Relaxed structures: Ba2Sb2O5

Biaxial strain was applied to Ba2Sb2O5 in the (001) plane. Positive strain is tensile. Indices refer to the conventional cell of the ordered crystal (P21/c). The atoms and the rest of the lattice relaxed, so that the only stress is the imposed one.

Ba2Sb2O5 (P21/c), relaxed in r2SCAN (VASP):
{"group": "P2_1/c", "cell": {"a": 7.21, "b": 7.576, "c": 5.92, "beta": 95.93}, "sites": [["Ba", "4e", 0.144, 0.5776, 0.2631], ["O", "2b", 0.5, 0, 0], ["O", "4e", 0.1899, 0.5791, 0.7766], ["O", "4e", 0.19, 0.2459, 0.0406], ["Sb", "4e", 0.3651, 0.1164, 0.2621]]}

Ba2Sb2O5 (P21/c), -1% biaxial strain in the (001) plane, relaxed in r2SCAN (VASP):
{"group": "P2_1/c", "cell": {"a": 7.138, "b": 7.5, "c": 5.962, "beta": 96.04}, "sites": [["Ba", "4e", 0.1431, 0.577, 0.263], ["O", "2b", 0.5, 0, 0], ["O", "4e", 0.1898, 0.2471, 0.0416], ["O", "4e", 0.1914, 0.5805, 0.7772], ["Sb", "4e", 0.3672, 0.1168, 0.2618]]}

Ba2Sb2O5 (P21/c), -1% biaxial strain in the (001) plane, relaxed in PBE (VASP):
{"group": "P2_1/c", "cell": {"a": 7.245, "b": 7.519, "c": 6.066, "beta": 96.12}, "sites": [["Ba", "4e", 0.1437, 0.5736, 0.2643], ["O", "2b", 0.5, 0, 0], ["O", "4e", 0.1885, 0.5837, 0.7755], ["O", "4e", 0.1907, 0.2486, 0.0449], ["Sb", "4e", 0.3658, 0.1142, 0.2621]]}

Ba2Sb2O5 (P21/c), +1% biaxial strain in the (001) plane, relaxed in r2SCAN (VASP):
{"group": "P2_1/c", "cell": {"a": 7.282, "b": 7.652, "c": 5.882, "beta": 95.77}, "sites": [["Ba", "4e", 0.1447, 0.5779, 0.2631], ["O", "2b", 0.5, 0, 0], ["O", "4e", 0.1886, 0.5778, 0.7768], ["O", "4e", 0.1899, 0.2442, 0.0393], ["Sb", "4e", 0.363, 0.116, 0.2621]]}

Ba2Sb2O5 (P21/c), +1% biaxial strain in the (001) plane, relaxed in PBE (VASP):
{"group": "P2_1/c", "cell": {"a": 7.391, "b": 7.671, "c": 5.982, "beta": 95.72}, "sites": [["Ba", "4e", 0.1454, 0.574, 0.2642], ["O", "2b", 0.5, 0, 0], ["O", "4e", 0.1856, 0.5813, 0.7762], ["O", "4e", 0.1908, 0.2453, 0.0431], ["Sb", "4e", 0.3614, 0.1132, 0.2627]]}

Ba2Sb2O5 (P21/c), +2% biaxial strain in the (001) plane, relaxed in r2SCAN (VASP):
{"group": "P2_1/c", "cell": {"a": 7.354, "b": 7.728, "c": 5.847, "beta": 95.61}, "sites": [["Ba", "4e", 0.1452, 0.5781, 0.2632], ["O", "2b", 0.5, 0, 0], ["O", "4e", 0.1876, 0.5766, 0.777], ["O", "4e", 0.1898, 0.242, 0.0377], ["Sb", "4e", 0.3611, 0.1157, 0.2619]]}

Ba2Sb2O5 (P21/c), +2% biaxial strain in the (001) plane, relaxed in PBE (VASP):
{"group": "P2_1/c", "cell": {"a": 7.464, "b": 7.747, "c": 5.945, "beta": 95.48}, "sites": [["Ba", "4e", 0.1459, 0.5741, 0.2642], ["O", "2b", 0.5, 0, 0], ["O", "4e", 0.1845, 0.5802, 0.7773], ["O", "4e", 0.1904, 0.2427, 0.0416], ["Sb", "4e", 0.3593, 0.1128, 0.2626]]}

Ba2Sb2O5 (P21/c), +2% biaxial strain in the (001) plane, other dimensions held, relaxed in r2SCAN (VASP):
{"group": "P2_1/c", "cell": {"a": 7.354, "b": 7.728, "c": 5.922, "beta": 96.07}, "sites": [["Ba", "4e", 0.1445, 0.5774, 0.2623], ["O", "2b", 0.5, 0, 0], ["O", "4e", 0.1878, 0.5772, 0.7732], ["O", "4e", 0.1897, 0.2427, 0.0377], ["Sb", "4e", 0.3613, 0.1148, 0.2583]]}

Ba2Sb2O5 (P21/c), +2% biaxial strain in the (001) plane, other dimensions held, relaxed in PBE (VASP):
{"group": "P2_1/c", "cell": {"a": 7.464, "b": 7.747, "c": 6.023, "beta": 96.13}, "sites": [["Ba", "4e", 0.1458, 0.5732, 0.2643], ["O", "2b", 0.5, 0, 0], ["O", "4e", 0.1838, 0.5802, 0.7691], ["O", "4e", 0.1922, 0.2461, 0.0421], ["Sb", "4e", 0.3598, 0.112, 0.2594]]}
